Relaxed structures: InGeSbTe4

In InGeSbTe4, every In atom was replaced by Ga, Y or Bi. Each began in the structure of InGeSbTe4, and the atoms and the lattice relaxed within its symmetry.

BiGeSbTe4 (I-4m2), held on the lattice of InGeSbTe4, relaxed in PBEsol (VASP):
{"group": "I-4m2", "cell": {"a": 5.986, "c": 11.762}, "sites": [["Bi", "2b", 0, 0, 0.5], ["Ge", "2a", 0, 0, 0], ["Sb", "2d", 0, 0.5, 0.75], ["Te", "4e", 0, 0, 0.2411], ["Te", "4f", 0, 0.5, 0.0107]]}
